Relaxed structures: W2MoTe6

In W2MoTe6, one Mo atom in 4 was replaced by Cr, Nb or Bi. All runs used one cell of 36 atoms, in which the atoms and the lattice relaxed.

W2MoTe6 (P-6m2), relaxed in r2SCAN+rVV10 (our DFT code):
{"group": "P-6m2", "cell": {"a": 3.538, "c": 22.039}, "sites": [["Mo", "1c", "1/3", "2/3", 0], ["Te", "2g", 0, 0, 0.0815], ["Te", "2h", "1/3", "2/3", 0.2403], ["Te", "2h", "1/3", "2/3", 0.4037], ["W", "2g", 0, 0, 0.322]]}

W2MoTe6 (P-6m2), relaxed in rVV10 (our DFT code):
{"group": "P-6m2", "cell": {"a": 3.595, "c": 21.995}, "sites": [["Mo", "1c", "1/3", "2/3", 0], ["Te", "2g", 0, 0, 0.083], ["Te", "2h", "1/3", "2/3", 0.2402], ["Te", "2h", "1/3", "2/3", 0.4068], ["W", "2g", 0, 0, 0.3235]]}

Cr substituting for Mo in W2MoTe6 (P-6m2), 1 in 4, relaxed in r2SCAN+rVV10 (our DFT code):
{"group": "P-6m2", "cell": {"a": 7.067, "c": 21.999}, "sites": [["Cr", "1a", 0, 0, 0], ["Mo", "3j", 0.004, 0.502, 0], ["Te", "2g", 0, 0, 0.2399], ["Te", "2g", 0, 0, 0.4036], ["Te", "2h", "1/3", "2/3", 0.0826], ["Te", "6n", 0.0002, 0.5001, 0.4035], ["Te", "6n", 0.3249, 0.1624, 0.0795], ["Te", "6n", 0.5002, 0.0003, 0.2397], ["W", "2h", "1/3", "2/3", 0.3216], ["W", "6n", 0.3334, 0.1667, 0.3217]]}

Cr substituting for Mo in W2MoTe6 (P-6m2), 1 in 4, relaxed in rVV10 (our DFT code):
{"group": "P-6m2", "cell": {"a": 7.182, "c": 21.958}, "sites": [["Cr", "1a", 0, 0, 0], ["Mo", "3j", 0.0039, 0.502, 0], ["Te", "2g", 0, 0, 0.2397], ["Te", "2g", 0, 0, 0.4067], ["Te", "2h", "1/3", "2/3", 0.0841], ["Te", "6n", 0.0002, 0.5001, 0.4066], ["Te", "6n", 0.3253, 0.1627, 0.081], ["Te", "6n", 0.5002, 0.0004, 0.2396], ["W", "2h", "1/3", "2/3", 0.323], ["W", "6n", 0.3333, 0.1667, 0.3232]]}

Cr substituting for Mo in W2MoTe6 (P-6m2), 1 in 4, relaxed in SCAN+rVV10 (VASP):
{"group": "P-6m2", "cell": {"a": 6.995, "c": 22.125}, "sites": [["Cr", "1a", 0, 0, 0], ["Mo", "3j", 0.0039, 0.5019, 0], ["Te", "2g", 0, 0, 0.2397], ["Te", "2g", 0, 0, 0.4026], ["Te", "2h", "1/3", "2/3", 0.0823], ["Te", "6n", 0.0001, 0.5001, 0.4025], ["Te", "6n", 0.3242, 0.1621, 0.0791], ["Te", "6n", 0.5001, 0.0003, 0.2395], ["W", "2h", "1/3", "2/3", 0.321], ["W", "6n", 0.3333, 0.1667, 0.3211]]}

Nb substituting for Mo in W2MoTe6 (P-6m2), 1 in 4, relaxed in r2SCAN+rVV10 (our DFT code) (doubtful):
{"group": "P-6m2", "cell": {"a": 7.103, "c": 21.972}, "sites": [["Mo", "3j", 0.5031, 0.0061, 0], ["Nb", "1a", 0, 0, 0], ["Te", "2g", 0, 0, 0.2394], ["Te", "2g", 0, 0, 0.4028], ["Te", "2h", "1/3", "2/3", 0.0799], ["Te", "6n", 0.0002, 0.5001, 0.2393], ["Te", "6n", 0.3373, 0.1687, 0.0832], ["Te", "6n", 0.5001, 0.0001, 0.4029], ["W", "2h", "1/3", "2/3", 0.3212], ["W", "6n", 0.3336, 0.1668, 0.3211]]}

Nb substituting for Mo in W2MoTe6 (P-6m2), 1 in 4, relaxed in rVV10 (our DFT code):
{"group": "P-6m2", "cell": {"a": 7.221, "c": 21.852}, "sites": [["Mo", "3j", 0.5024, 0.0047, 0], ["Nb", "1a", 0, 0, 0], ["Te", "2g", 0, 0, 0.2391], ["Te", "2g", 0, 0, 0.406], ["Te", "2h", "1/3", "2/3", 0.0819], ["Te", "6n", 0.0002, 0.5001, 0.239], ["Te", "6n", 0.337, 0.1685, 0.0847], ["Te", "6n", 0.5001, 0.0001, 0.4061], ["W", "2h", "1/3", "2/3", 0.3226], ["W", "6n", 0.3335, 0.1668, 0.3225]]}

Nb substituting for Mo in W2MoTe6 (P-6m2), 1 in 4, relaxed in SCAN+rVV10 (VASP):
{"group": "P-6m2", "cell": {"a": 7.03, "c": 22.139}, "sites": [["Mo", "3j", 0.5045, 0.009, 0], ["Nb", "1a", 0, 0, 0], ["Te", "2g", 0, 0, 0.237], ["Te", "2g", 0, 0, 0.3991], ["Te", "2h", "1/3", "2/3", 0.0787], ["Te", "6n", 0.0004, 0.5002, 0.2369], ["Te", "6n", 0.3374, 0.1687, 0.083], ["Te", "6n", 0.5001, 0.0002, 0.3992], ["W", "2h", "1/3", "2/3", 0.3182], ["W", "6n", 0.3337, 0.1668, 0.318]]}

Bi substituting for Mo in W2MoTe6 (P-6m2), 1 in 4, spin-polarized, relaxed in r2SCAN+rVV10 (our DFT code):
{"group": "P-6m2", "cell": {"a": 7.155, "c": 22.207}, "sites": [["Bi", "1a", 0, 0, 0], ["Mo", "3j", 0.5076, 0.0152, 0], ["Te", "2g", 0, 0, 0.2436], ["Te", "2g", 0, 0, 0.4043], ["Te", "2h", "1/3", "2/3", 0.0765], ["Te", "6n", 0.001, 0.5005, 0.2437], ["Te", "6n", 0.3654, 0.1827, 0.0891], ["Te", "6n", 0.5002, 0.0004, 0.4045], ["W", "2h", "1/3", "2/3", 0.3243], ["W", "6n", 0.3336, 0.1668, 0.324]]}

Bi substituting for Mo in W2MoTe6 (P-6m2), 1 in 4, spin-polarized, relaxed in rVV10 (our DFT code) (doubtful):
{"group": "P-6m2", "cell": {"a": 7.255, "c": 22.238}, "sites": [["Bi", "1a", 0, 0, 0], ["Mo", "3j", 0.5049, 0.0097, 0], ["Te", "2g", 0, 0, 0.2441], ["Te", "2g", 0, 0, 0.4078], ["Te", "2h", "1/3", "2/3", 0.0789], ["Te", "6n", 0.0013, 0.5007, 0.2444], ["Te", "6n", 0.3687, 0.1844, 0.0907], ["Te", "6n", 0.5003, 0.0005, 0.408], ["W", "2h", "1/3", "2/3", 0.3265], ["W", "6n", 0.3335, 0.1667, 0.326]]}

Bi substituting for Mo in W2MoTe6 (P-6m2), 1 in 4, spin-polarized, relaxed in SCAN+rVV10 (VASP) (doubtful):
{"group": "P-6m2", "cell": {"a": 7.077, "c": 22.432}, "sites": [["Bi", "1a", 0, 0, 0], ["Mo", "3j", 0.5027, 0.0055, 0], ["Te", "2g", 0, 0, 0.2416], ["Te", "2g", 0, 0, 0.4009], ["Te", "2h", "1/3", "2/3", 0.0778], ["Te", "6n", 0.0009, 0.5004, 0.2418], ["Te", "6n", 0.3714, 0.1857, 0.0877], ["Te", "6n", 0.5002, 0.0003, 0.401], ["W", "2h", "1/3", "2/3", 0.3215], ["W", "6n", 0.3334, 0.1667, 0.3212]]}
